Relaxed structures: Sc2H2FBr3

Shear strain was applied to Sc2H2FBr3 between [11-20] and [0001]. The strain is the decrease of the right angle between them, in hundredths of a radian. Indices refer to the conventional cell of the ordered crystal (P3m1). Only the atoms relaxed in the strained cells.

Sc2H2FBr3 (P3m1), +2.25% shear strain between [11-20] and [0001], relaxed in HSE06+D3 (VASP):
8
Lattice="1.7481 0.0202 3.0279 1.7481 0.0202 -3.0279 0.1432 13.0876 0" pbc="T T T"
Br 1.736 2.099 -1.004
H 1.814 6.158 -1.014
Br 1.918 11.481 -1.004
Sc 0.007 0.221 0.005
H 1.755 0.247 1.014
F 1.826 5.022 1.004
Br 1.794 8.015 1.004
Sc 1.815 6.111 3.023

Sc2H2FBr3 (P3m1), +2.25% shear strain between [11-20] and [0001], relaxed in rev-vdW-DF2 (VASP):
8
Lattice="1.7507 0.0196 3.0323 1.7507 0.0196 -3.0323 0.1434 12.7034 0" pbc="T T T"
Br 1.738 2.105 -1.008
H 1.819 5.978 -1.013
Br 1.916 11.082 -1.008
Sc 0.004 0.219 0.003
Sc 0.07 5.896 -0.003
H 1.755 0.243 1.013
F 1.829 4.82 1.008
Br 1.803 7.835 1.008

Sc2H2FBr3 (P3m1), +2.25% shear strain between [11-20] and [0001], relaxed in r2SCAN+D3(BJ) (VASP):
8
Lattice="1.7514 0.0195 3.0336 1.7514 0.0195 -3.0336 0.1435 12.6511 0" pbc="T T T"
Br 1.74 2.115 -1.007
H 1.819 5.924 -1.016
Br 1.918 11.049 -1.006
Sc 0.005 0.231 0.005
Sc 0.069 5.858 -0.004
H 1.757 0.257 1.016
F 1.827 4.797 1.006
Br 1.803 7.791 1.007

Sc2H2FBr3 (P3m1), +2.25% shear strain between [11-20] and [0001], relaxed in BEEF-vdW (VASP):
8
Lattice="1.773 0.0208 3.071 1.773 0.0208 -3.071 0.1452 13.4869 0" pbc="T T T"
Br 1.761 2.136 -1.018
H 1.839 6.351 -1.029
Br 1.947 11.862 -1.018
Sc 0.008 0.232 0.006
H 1.781 0.256 1.029
F 1.85 5.179 1.018
Br 1.82 8.237 1.018
Sc 1.841 6.3 3.065

Sc2H2FBr3 (P3m1), +4.5% shear strain between [11-20] and [0001], relaxed in HSE06+D3 (VASP):
8
Lattice="1.7481 0.0404 3.0279 1.7481 0.0404 -3.0279 0.2864 13.0876 0" pbc="T T T"
Br 1.714 2.117 -1.017
H 1.89 6.179 -1.001
Br 2.078 11.501 -1.018
Sc 0.145 6.092 0.008
H 1.752 0.266 1.001
F 1.911 5.044 1.018
Br 1.851 8.036 1.018
Sc 1.752 0.26 3.02

Sc2H2FBr3 (P3m1), +4.5% shear strain between [11-20] and [0001], relaxed in rev-vdW-DF2 (VASP):
8
Lattice="1.7507 0.0393 3.0323 1.7507 0.0393 -3.0323 0.2868 12.7034 0" pbc="T T T"
Sc 1.76 0.258 -3.014
Br 1.726 2.124 -0.992
H 1.886 5.997 -1.029
Br 2.083 11.103 -0.992
H 1.76 0.262 1.029
F 1.905 4.84 0.992
Br 1.854 7.854 0.992
Sc 1.89 5.935 3.014

Sc2H2FBr3 (P3m1), +4.5% shear strain between [11-20] and [0001], relaxed in r2SCAN+D3(BJ) (VASP):
8
Lattice="1.7514 0.0391 3.0336 1.7514 0.0391 -3.0336 0.2869 12.6511 0" pbc="T T T"
Sc 1.764 0.271 -3.009
Br 1.731 2.135 -0.987
H 1.884 5.942 -1.035
Br 2.086 11.07 -0.987
H 1.764 0.278 1.035
F 1.902 4.816 0.987
Br 1.852 7.808 0.987
Sc 1.888 5.896 3.01

Sc2H2FBr3 (P3m1), +4.5% shear strain between [11-20] and [0001], relaxed in BEEF-vdW (VASP):
8
Lattice="1.773 0.0417 3.071 1.773 0.0417 -3.071 0.2905 13.4869 0" pbc="T T T"
Br 1.741 2.157 -1.027
H 1.914 6.371 -1.021
Br 2.111 11.885 -1.027
Sc 0.007 0.233 -0.003
Sc 0.144 6.279 0.003
H 1.78 0.278 1.021
F 1.936 5.2 1.026
Br 1.876 8.255 1.027

Sc2H2FBr3 (P3m1), +6.75% shear strain between [11-20] and [0001], relaxed in HSE06+D3 (VASP):
8
Lattice="1.7481 0.0607 3.0279 1.7481 0.0607 -3.0279 0.4296 13.0876 0" pbc="T T T"
H 2.008 6.208 -1.065
Br 1.649 2.127 -0.953
Br 2.197 11.512 -0.955
Sc 0.264 6.102 -0.056
Sc 3.455 0.331 0.056
F 2.042 5.075 0.953
Br 1.95 8.065 0.955
H 1.707 0.276 1.065

Sc2H2FBr3 (P3m1), +6.75% shear strain between [11-20] and [0001], relaxed in rev-vdW-DF2 (VASP):
8
Lattice="1.7507 0.0589 3.0323 1.7507 0.0589 -3.0323 0.4302 12.7034 0" pbc="T T T"
Sc 1.73 0.271 -2.96
H 1.99 6.024 -1.083
Br 1.677 2.135 -0.939
Br 2.216 11.117 -0.94
Sc 0.244 5.903 -0.072
F 2.019 4.869 0.939
Br 1.938 7.879 0.94
H 1.73 0.275 1.083

Sc2H2FBr3 (P3m1), +6.75% shear strain between [11-20] and [0001], relaxed in r2SCAN+D3(BJ) (VASP):
8
Lattice="1.7514 0.0586 3.0336 1.7514 0.0586 -3.0336 0.4304 12.6511 0" pbc="T T T"
Sc 1.739 0.285 -2.96
H 1.982 5.967 -1.085
Br 1.688 2.147 -0.938
Br 2.224 11.086 -0.938
F 2.009 4.844 0.937
Br 1.932 7.832 0.939
H 1.739 0.291 1.085
Sc 1.987 5.921 2.96

Sc2H2FBr3 (P3m1), +6.75% shear strain between [11-20] and [0001], relaxed in BEEF-vdW (VASP):
8
Lattice="1.773 0.0625 3.071 1.773 0.0625 -3.071 0.4357 13.4869 0" pbc="T T T"
H 2.036 6.4 -1.087
Br 1.672 2.168 -0.96
Br 2.23 11.899 -0.961
Sc 0.267 6.287 -0.064
Sc 3.505 0.35 0.063
F 2.07 5.231 0.959
Br 1.977 8.283 0.962
H 1.732 0.29 1.087
